Relaxed structures from a DFT study of C on N's site in Si3N4 (P63/m); 2c (on the threefold axis) N site, neutral

They can include metastable forms, forms that only their symmetry keeps from distorting, and reference structures, such as a clean host or a free molecule. Many lattices were held, and may come from another functional.

A supercell with the defect (1 C, 47 N and 36 Si atoms, net moment 1 μB), relaxed in r2SCAN:
84
Lattice="3.8027 -6.5864 5.8111 -7.6053 0 5.8111 -3.8027 -6.5864 -5.8111" pbc="T T T"
N -2.792 -8.763 -2.172
N -6.209 -6.387 -2.175
N -2.418 -4.597 -2.189
N -1.017 -11.048 -0.73
Si -3.616 -9.262 -0.726
N -5.198 -8.563 -0.729
N -8.998 -6.805 -0.729
N -1.455 -6.766 -0.73
Si -6.218 -5.435 -0.727
Si -1.594 -5.045 -0.73
N -4.814 -4.413 -0.735
N -1.376 -1.961 -0.735
Si -0.201 -10.577 0.728
N -7.606 -8.781 0.744
C 0 -8.781 0.729
N -2.851 -8.736 0.728
Si -6.016 -8.105 0.732
Si -8.986 -7.743 0.732
Si -1.455 -7.708 0.728
N -6.186 -6.381 0.728
N -2.423 -4.592 0.725
Si -4.013 -3.909 0.72
N -3.803 -2.195 0.705
Si -2.213 -1.52 0.72
Si -2.437 -12.03 2.181
Si -5.4 -11.659 2.18
N -3.811 -10.981 2.179
N -1.016 -11.05 2.185
Si -3.613 -9.264 2.182
N -5.199 -8.562 2.194
N -8.998 -6.806 2.194
N -1.457 -6.767 2.185
Si -6.216 -5.432 2.18
Si 1.388 -5.41 2.182
Si -9.183 -5.081 2.182
Si -1.596 -5.046 2.181
N -7.597 -4.394 2.179
N -4.815 -4.411 2.175
N 0 -4.381 2.179
Si -7.376 -2.68 2.181
Si 0.208 -2.665 2.18
N -1.377 -1.963 2.176
N -6.226 -11.208 3.639
Si -0.21 -10.507 3.616
N -2.774 -8.779 3.622
N 0 -8.781 3.57
Si 1.599 -8.099 3.616
Si -1.391 -7.736 3.616
N -6.194 -6.372 3.639
N 1.388 -6.38 3.622
N -2.427 -4.601 3.636
Si -4.011 -3.905 3.629
N -6.575 -2.182 3.636
N -3.803 -2.195 3.616
Si -2.217 -1.52 3.629
Si -5.18 -1.159 3.629
Si -7.811 -10.506 3.652
N -7.605 -8.781 3.712
Si -6.009 -8.096 3.652
Si -8.997 -7.741 3.652
Si -5.381 -11.671 5.085
N -3.796 -10.982 5.085
Si -3.574 -9.269 5.081
N -5.134 -8.528 5.081
N -1.416 -6.796 5.076
Si -6.215 -5.409 5.085
Si 1.364 -5.443 5.081
Si -1.599 -5.07 5.084
N -7.604 -4.381 5.085
N -4.817 -4.389 5.082
N -0.009 -4.393 5.085
Si -7.395 -2.665 5.084
N -6.219 -11.272 6.538
N -2.766 -8.777 6.536
Si -5.949 -8.057 6.539
Si -1.38 -7.741 6.531
N 1.386 -6.387 6.536
N -6.141 -6.335 6.538
N -2.434 -4.624 6.539
Si -4.012 -3.909 6.543
N -6.592 -2.165 6.539
N -5.133 -8.526 7.996
N -1.413 -6.796 7.987
N -4.817 -4.388 8.005

A supercell with the defect (1 C, 119 N and 90 Si atoms, net moment 1 μB), relaxed in r2SCAN:
210
Lattice="0 -13.1728 0 -11.408 -6.5864 0 0 0 -14.5277" pbc="T T T"
N -10.022 -17.856 -13.801
N -6.57 -15.363 -13.801
Si -9.752 -14.645 -13.801
Si -5.181 -14.329 -13.801
N -2.415 -12.974 -13.801
N -9.946 -12.924 -13.801
N -6.237 -11.21 -13.801
Si -0.202 -10.578 -13.801
Si -7.816 -10.495 -13.801
N -10.392 -8.753 -13.801
N -7.605 -8.782 -13.801
C 0 -8.782 -13.801
N -2.848 -8.738 -13.801
Si -6.016 -8.107 -13.801
Si -8.984 -7.743 -13.801
Si -1.454 -7.709 -13.801
N -6.187 -6.383 -13.801
N -2.423 -4.595 -13.801
Si -4.014 -3.909 -13.801
N -3.803 -2.195 -13.801
Si -2.213 -1.521 -13.801
Si -9.184 -18.256 -12.346
Si -7.376 -15.855 -12.345
N -8.937 -15.115 -12.341
N -5.218 -13.382 -12.347
Si -10.019 -11.998 -12.346
Si -2.437 -12.031 -12.345
Si -5.402 -11.658 -12.347
N -8.621 -10.978 -12.341
N -3.811 -10.981 -12.347
N -1.017 -11.048 -12.341
Si -11.198 -9.252 -12.347
Si -3.613 -9.264 -12.346
N -5.195 -8.563 -12.341
N -8.999 -6.804 -12.341
N -1.455 -6.768 -12.341
Si -6.217 -5.435 -12.347
Si -1.595 -5.047 -12.345
N -7.598 -4.396 -12.347
N -4.816 -4.414 -12.347
N 0.001 -4.382 -12.347
N -1.375 -1.963 -12.347
N 0 -8.782 -10.956
N -10.026 -17.789 -10.899
N -6.574 -15.359 -10.889
Si -9.807 -14.684 -10.908
Si -5.182 -14.328 -10.892
N -10.002 -12.961 -10.899
N -2.409 -12.973 -10.889
N -6.232 -11.207 -10.892
Si -7.812 -10.495 -10.889
Si -0.208 -10.51 -10.908
N -10.392 -8.759 -10.893
N -7.605 -8.782 -10.879
N -2.788 -8.768 -10.899
Si -6.018 -8.105 -10.889
Si -8.985 -7.746 -10.889
Si -1.393 -7.737 -10.908
N -6.192 -6.38 -10.893
N -2.425 -4.6 -10.889
Si -4.014 -3.91 -10.892
N -3.803 -2.195 -10.895
Si -2.212 -1.521 -10.893
Si -9.196 -18.241 -9.442
Si -7.396 -15.848 -9.443
N -8.983 -15.141 -9.448
N -5.213 -13.379 -9.44
Si -10.026 -12.016 -9.443
Si -2.422 -12.017 -9.443
Si -5.394 -11.655 -9.441
N -8.624 -10.998 -9.44
N -3.803 -10.977 -9.441
N -1.016 -10.995 -9.448
Si -11.199 -9.26 -9.441
Si -3.594 -9.261 -9.443
N -5.177 -8.555 -9.44
N -9.016 -6.792 -9.44
N -1.409 -6.796 -9.448
Si -6.223 -5.43 -9.441
Si -1.591 -5.067 -9.443
N -7.605 -4.391 -9.441
N -4.82 -4.412 -9.44
N 0 -4.391 -9.441
N -1.374 -1.968 -9.441
N -10.033 -17.789 -7.99
N -6.591 -15.346 -7.989
Si -9.816 -14.69 -7.993
Si -5.186 -14.329 -7.989
N -9.999 -12.967 -7.99
N -2.389 -12.964 -7.989
N -6.23 -11.203 -7.989
Si -7.815 -10.499 -7.988
Si -0.209 -10.499 -7.993
N -10.39 -8.762 -7.989
N -7.605 -8.782 -7.986
N -2.784 -8.762 -7.99
N 0 -8.782 -8.004
Si -6.014 -8.105 -7.988
Si -8.987 -7.742 -7.988
Si -1.383 -7.742 -7.993
N -6.196 -6.38 -7.989
N -2.428 -4.621 -7.989
Si -4.011 -3.913 -7.989
N -3.803 -2.195 -7.99
Si -2.211 -1.517 -7.989
Si -9.197 -18.24 -6.537
Si -7.399 -15.847 -6.537
N -8.985 -15.143 -6.537
N -5.212 -13.379 -6.537
Si -10.026 -12.018 -6.537
Si -2.419 -12.015 -6.537
Si -5.393 -11.654 -6.537
N -8.623 -10.999 -6.537
N -3.802 -10.977 -6.537
N -1.017 -10.993 -6.537
Si -11.199 -9.261 -6.537
Si -3.593 -9.26 -6.537
N -5.176 -8.555 -6.537
N -9.016 -6.792 -6.537
N -1.406 -6.796 -6.537
Si -6.224 -5.43 -6.537
Si -1.59 -5.07 -6.537
N -7.606 -4.391 -6.537
N -4.821 -4.41 -6.537
N 0 -4.392 -6.537
N -1.375 -1.97 -6.537
N -10.033 -17.789 -5.084
N -6.591 -15.346 -5.085
Si -9.816 -14.69 -5.081
Si -5.186 -14.329 -5.085
N -9.999 -12.967 -5.084
N -2.389 -12.964 -5.085
N -6.23 -11.203 -5.085
Si -7.815 -10.499 -5.086
Si -0.209 -10.499 -5.081
N -10.39 -8.762 -5.085
N -7.605 -8.782 -5.087
N -2.784 -8.762 -5.084
N 0 -8.782 -5.07
Si -6.014 -8.105 -5.086
Si -8.987 -7.742 -5.086
Si -1.383 -7.742 -5.081
N -6.196 -6.38 -5.085
N -2.428 -4.621 -5.085
Si -4.011 -3.913 -5.085
N -3.803 -2.195 -5.085
Si -2.211 -1.517 -5.085
Si -9.196 -18.241 -3.632
Si -7.396 -15.848 -3.632
N -8.983 -15.141 -3.626
N -5.213 -13.379 -3.634
Si -10.026 -12.016 -3.632
Si -2.421 -12.017 -3.632
Si -5.394 -11.655 -3.633
N -8.623 -10.998 -3.635
N -3.803 -10.977 -3.634
N -1.016 -10.995 -3.626
Si -11.199 -9.26 -3.633
Si -3.594 -9.261 -3.632
N -5.177 -8.555 -3.635
N -9.016 -6.792 -3.635
N -1.409 -6.796 -3.626
Si -6.223 -5.43 -3.633
Si -1.591 -5.067 -3.632
N -7.605 -4.391 -3.634
N -4.82 -4.412 -3.634
N 0 -4.391 -3.634
N -1.374 -1.968 -3.634
N -10.026 -17.789 -2.175
N -6.574 -15.359 -2.186
Si -9.807 -14.684 -2.167
Si -5.182 -14.328 -2.182
N -10.002 -12.961 -2.176
N -2.409 -12.973 -2.186
N -6.232 -11.207 -2.182
Si -7.812 -10.495 -2.185
Si -0.208 -10.51 -2.167
N -10.392 -8.759 -2.182
N -7.605 -8.782 -2.195
N -2.788 -8.768 -2.176
Si -6.018 -8.105 -2.185
Si -8.985 -7.746 -2.185
Si -1.393 -7.738 -2.167
N -6.192 -6.38 -2.182
N -2.425 -4.6 -2.186
Si -4.014 -3.91 -2.182
N -3.803 -2.195 -2.179
Si -2.212 -1.521 -2.182
N 0 -8.782 -2.118
Si -9.184 -18.256 -0.728
Si -7.376 -15.855 -0.73
N -8.937 -15.115 -0.733
N -5.218 -13.382 -0.727
Si -10.019 -11.998 -0.728
Si -2.437 -12.031 -0.73
Si -5.402 -11.658 -0.727
N -8.621 -10.978 -0.734
N -3.811 -10.981 -0.727
N -1.017 -11.048 -0.733
Si -11.198 -9.252 -0.727
Si -3.613 -9.264 -0.728
N -5.195 -8.563 -0.734
N -9 -6.804 -0.734
N -1.454 -6.768 -0.733
Si -6.217 -5.435 -0.727
Si -1.595 -5.047 -0.729
N -7.598 -4.396 -0.727
N -4.816 -4.414 -0.727
N 0.001 -4.382 -0.727
N -1.375 -1.963 -0.728

A supercell with the defect (1 C, 47 N and 36 Si atoms, net moment 1 μB), relaxed in HSE06:
84
Lattice="3.7991 -6.5802 5.8041 -7.5982 0 5.8041 -3.7991 -6.5802 -5.8041" pbc="T T T"
N -2.787 -8.755 -2.169
N -6.204 -6.384 -2.172
N -2.417 -4.592 -2.186
N -1.018 -11.04 -0.729
Si -3.61 -9.255 -0.725
N -5.192 -8.557 -0.728
N -8.989 -6.798 -0.728
N -1.454 -6.759 -0.729
Si -6.213 -5.432 -0.726
Si -1.593 -5.039 -0.729
N -4.811 -4.41 -0.734
N -1.374 -1.961 -0.734
Si -0.203 -10.571 0.727
N -7.598 -8.774 0.744
C 0 -8.774 0.728
N -2.847 -8.728 0.727
Si -6.01 -8.1 0.732
Si -8.976 -7.735 0.732
Si -1.455 -7.699 0.727
N -6.18 -6.377 0.728
N -2.422 -4.587 0.724
Si -4.012 -3.906 0.72
N -3.799 -2.193 0.705
Si -2.21 -1.522 0.72
Si -2.437 -12.022 2.179
Si -5.395 -11.646 2.178
N -3.807 -10.972 2.177
N -1.017 -11.041 2.183
Si -3.608 -9.257 2.18
N -5.193 -8.556 2.192
N -8.989 -6.799 2.192
N -1.455 -6.759 2.183
Si -6.212 -5.43 2.178
Si 1.385 -5.407 2.18
Si -9.175 -5.076 2.18
Si -1.595 -5.039 2.179
N -7.59 -4.391 2.177
N -4.813 -4.408 2.173
N 0 -4.377 2.177
Si -7.366 -2.679 2.179
Si 0.21 -2.664 2.178
N -1.374 -1.964 2.173
N -6.221 -11.197 3.635
Si -7.805 -10.496 3.648
Si -0.212 -10.497 3.612
N -2.769 -8.771 3.618
N 0 -8.774 3.564
Si -6.003 -8.091 3.648
Si 1.598 -8.095 3.612
Si -8.987 -7.733 3.648
Si -1.387 -7.729 3.612
N -6.188 -6.369 3.635
N 1.386 -6.377 3.618
N -2.426 -4.596 3.632
Si -4.01 -3.902 3.624
N -6.566 -2.181 3.632
N -3.799 -2.194 3.612
Si -2.215 -1.522 3.625
Si -5.173 -1.157 3.625
N -7.598 -8.774 3.71
Si -5.376 -11.659 5.079
N -3.792 -10.972 5.079
Si -3.567 -9.261 5.075
N -5.127 -8.522 5.075
N -1.413 -6.789 5.07
Si -6.21 -5.406 5.079
Si 1.361 -5.441 5.075
Si -1.598 -5.064 5.078
N -7.597 -4.378 5.079
N -4.814 -4.386 5.076
N -0.008 -4.39 5.079
Si -7.385 -2.664 5.078
N -6.214 -11.262 6.531
N -2.762 -8.769 6.529
Si -5.94 -8.051 6.532
Si -1.376 -7.733 6.524
N 1.385 -6.384 6.528
N -6.135 -6.331 6.531
N -2.433 -4.62 6.532
Si -4.01 -3.906 6.535
N -6.584 -2.163 6.532
N -5.126 -8.52 7.987
N -1.411 -6.788 7.977
N -4.813 -4.385 7.996

A supercell with the defect (1 C, 47 N and 36 Si atoms, net moment 1 μB), relaxed in PBEsol:
84
Lattice="3.8129 -6.6042 5.8211 -7.6259 0 5.8211 -3.8129 -6.6042 -5.8211" pbc="T T T"
N -2.788 -8.785 -2.175
N -6.23 -6.417 -2.179
N -2.431 -4.599 -2.193
N -1.032 -11.084 -0.73
Si -3.613 -9.291 -0.726
N -5.206 -8.597 -0.73
N -9.017 -6.814 -0.73
N -1.458 -6.773 -0.73
Si -6.242 -5.461 -0.728
Si -1.603 -5.046 -0.731
N -4.838 -4.428 -0.737
N -1.372 -1.976 -0.737
Si -0.213 -10.601 0.729
N -2.849 -8.757 0.73
C 0 -8.806 0.73
Si -6.027 -8.14 0.735
Si -9.002 -7.754 0.734
Si -1.448 -7.723 0.73
N -6.205 -6.41 0.73
N -2.437 -4.593 0.726
Si -4.038 -3.918 0.721
N -3.813 -2.201 0.702
Si -2.214 -1.538 0.721
N -7.626 -8.806 0.75
Si -2.453 -12.075 2.185
Si -5.419 -11.679 2.185
N -1.03 -11.086 2.188
N -3.821 -11.012 2.183
Si -3.611 -9.293 2.187
N -5.206 -8.596 2.2
N -9.017 -6.815 2.2
N -1.459 -6.773 2.188
Si -6.241 -5.458 2.185
Si 1.383 -5.435 2.187
Si -9.212 -5.084 2.186
Si -1.605 -5.047 2.185
N -7.617 -4.407 2.183
N -4.84 -4.426 2.179
N 0 -4.393 2.183
Si -7.381 -2.691 2.185
Si 0.221 -2.675 2.185
N -1.373 -1.979 2.18
N -6.25 -11.23 3.646
Si -0.224 -10.536 3.62
N -2.768 -8.803 3.628
N 0 -8.806 3.569
Si 1.61 -8.134 3.62
Si -1.386 -7.747 3.62
N -6.214 -6.401 3.646
N 1.386 -6.41 3.628
N -2.441 -4.604 3.643
Si -4.035 -3.914 3.635
N -6.58 -2.187 3.643
N -3.813 -2.201 3.621
Si -2.219 -1.538 3.635
Si -5.185 -1.152 3.635
Si -7.844 -10.535 3.662
N -7.626 -8.806 3.728
Si -6.019 -8.13 3.662
Si -9.014 -7.752 3.662
Si -5.399 -11.692 5.095
N -3.805 -11.013 5.094
Si -3.568 -9.297 5.091
N -5.137 -8.56 5.092
N -1.416 -6.805 5.084
Si 1.358 -5.47 5.091
Si -6.24 -5.434 5.095
Si -1.608 -5.072 5.093
N -7.625 -4.393 5.094
N -4.842 -4.402 5.091
N -0.009 -4.407 5.094
Si -7.402 -2.675 5.093
N -2.76 -8.801 6.548
Si -1.374 -7.752 6.542
N 1.383 -6.418 6.547
N -6.243 -11.297 6.55
Si -5.965 -8.092 6.551
N -6.159 -6.363 6.55
N -2.449 -4.63 6.551
Si -4.035 -3.919 6.555
N -6.598 -2.168 6.551
N -5.136 -8.558 8.009
N -1.413 -6.804 8.001
N -4.841 -4.402 8.021
